Relaxed structures: Ni2As

In Ni2As, one Ni atom in 16 was replaced by Fe, Ag or Pt. All runs used one cell of 24 atoms, in which the atoms and the lattice relaxed.

Fe substituting for Ni in Ni2As (Fm-3m), 1 in 16, spin-polarized, relaxed in r2SCAN:
{"group": "F-43m", "cell": {"a": 10.858}, "sites": [["As", "16e", 0.1245, 0.1245, 0.1245], ["As", "16e", 0.1256, 0.1256, 0.6256], ["Fe", "4a", 0, 0, 0], ["Ni", "4b", 0, 0, 0.5], ["Ni", "4c", 0.25, 0.25, 0.25], ["Ni", "4d", 0.25, 0.25, 0.75], ["Ni", "24f", 0, 0, 0.2536], ["Ni", "24g", 0, 0.25, 0.75]]}

Fe substituting for Ni in Ni2As (Fm-3m), 1 in 16, spin-polarized, relaxed in PBEsol:
{"group": "F-43m", "cell": {"a": 10.786}, "sites": [["As", "16e", 0.1234, 0.1234, 0.1234], ["As", "16e", 0.1258, 0.1258, 0.6258], ["Fe", "4a", 0, 0, 0], ["Ni", "4b", 0, 0, 0.5], ["Ni", "4c", 0.25, 0.25, 0.25], ["Ni", "4d", 0.25, 0.25, 0.75], ["Ni", "24f", 0, 0, 0.252], ["Ni", "24g", 0.0009, 0.25, 0.25]]}

Fe substituting for Ni in Ni2As (Fm-3m), 1 in 16, spin-polarized, relaxed in r2SCAN+rVV10:
{"group": "F-43m", "cell": {"a": 10.82}, "sites": [["As", "16e", 0.1244, 0.1244, 0.1244], ["As", "16e", 0.1256, 0.1256, 0.6256], ["Fe", "4a", 0, 0, 0], ["Ni", "4b", 0, 0, 0.5], ["Ni", "4c", 0.25, 0.25, 0.25], ["Ni", "4d", 0.25, 0.25, 0.75], ["Ni", "24f", 0, 0, 0.2535], ["Ni", "24g", 0.0001, 0.25, 0.25]]}

Ag substituting for Ni in Ni2As (Fm-3m), 1 in 16, relaxed in r2SCAN:
{"group": "F-43m", "cell": {"a": 10.948}, "sites": [["Ag", "4a", 0, 0, 0], ["As", "16e", 0.1244, 0.1244, 0.6244], ["As", "16e", 0.132, 0.132, 0.132], ["Ni", "4b", 0, 0, 0.5], ["Ni", "4c", 0.25, 0.25, 0.25], ["Ni", "4d", 0.25, 0.25, 0.75], ["Ni", "24f", 0, 0, 0.2522], ["Ni", "24g", 0.0042, 0.25, 0.75]]}

Ag substituting for Ni in Ni2As (Fm-3m), 1 in 16, relaxed in PBEsol:
{"group": "F-43m", "cell": {"a": 10.893}, "sites": [["Ag", "4a", 0, 0, 0], ["As", "16e", 0.1244, 0.1244, 0.6244], ["As", "16e", 0.1316, 0.1316, 0.1316], ["Ni", "4b", 0, 0, 0.5], ["Ni", "4c", 0.25, 0.25, 0.25], ["Ni", "4d", 0.25, 0.25, 0.75], ["Ni", "24f", 0, 0, 0.2517], ["Ni", "24g", 0.0039, 0.25, 0.75]]}

Ag substituting for Ni in Ni2As (Fm-3m), 1 in 16, relaxed in r2SCAN+rVV10:
{"group": "F-43m", "cell": {"a": 10.91}, "sites": [["Ag", "4a", 0, 0, 0], ["As", "16e", 0.1243, 0.1243, 0.6243], ["As", "16e", 0.132, 0.132, 0.132], ["Ni", "4b", 0, 0, 0.5], ["Ni", "4c", 0.25, 0.25, 0.25], ["Ni", "4d", 0.25, 0.25, 0.75], ["Ni", "24f", 0, 0, 0.252], ["Ni", "24g", 0.0042, 0.25, 0.75]]}

Pt substituting for Ni in Ni2As (Fm-3m), 1 in 16, relaxed in r2SCAN:
{"group": "F-43m", "cell": {"a": 10.911}, "sites": [["As", "16e", 0.1247, 0.1247, 0.6247], ["As", "16e", 0.1298, 0.1298, 0.1298], ["Ni", "4b", 0, 0, 0.5], ["Ni", "4c", 0.25, 0.25, 0.25], ["Ni", "4d", 0.25, 0.25, 0.75], ["Ni", "24f", 0, 0, 0.2498], ["Ni", "24g", 0.0022, 0.25, 0.75], ["Pt", "4a", 0, 0, 0]]}

Pt substituting for Ni in Ni2As (Fm-3m), 1 in 16, relaxed in PBEsol:
{"group": "F-43m", "cell": {"a": 10.863}, "sites": [["As", "16e", 0.1247, 0.1247, 0.6247], ["As", "16e", 0.1298, 0.1298, 0.1298], ["Ni", "4b", 0, 0, 0.5], ["Ni", "4c", 0.25, 0.25, 0.25], ["Ni", "4d", 0.25, 0.25, 0.75], ["Ni", "24f", 0, 0, 0.2498], ["Ni", "24g", 0.0022, 0.25, 0.75], ["Pt", "4a", 0, 0, 0]]}

Pt substituting for Ni in Ni2As (Fm-3m), 1 in 16, relaxed in r2SCAN+rVV10:
{"group": "F-43m", "cell": {"a": 10.874}, "sites": [["As", "16e", 0.1247, 0.1247, 0.6247], ["As", "16e", 0.1299, 0.1299, 0.1299], ["Ni", "4b", 0, 0, 0.5], ["Ni", "4c", 0.25, 0.25, 0.25], ["Ni", "4d", 0.25, 0.25, 0.75], ["Ni", "24f", 0, 0, 0.2498], ["Ni", "24g", 0.0023, 0.25, 0.75], ["Pt", "4a", 0, 0, 0]]}
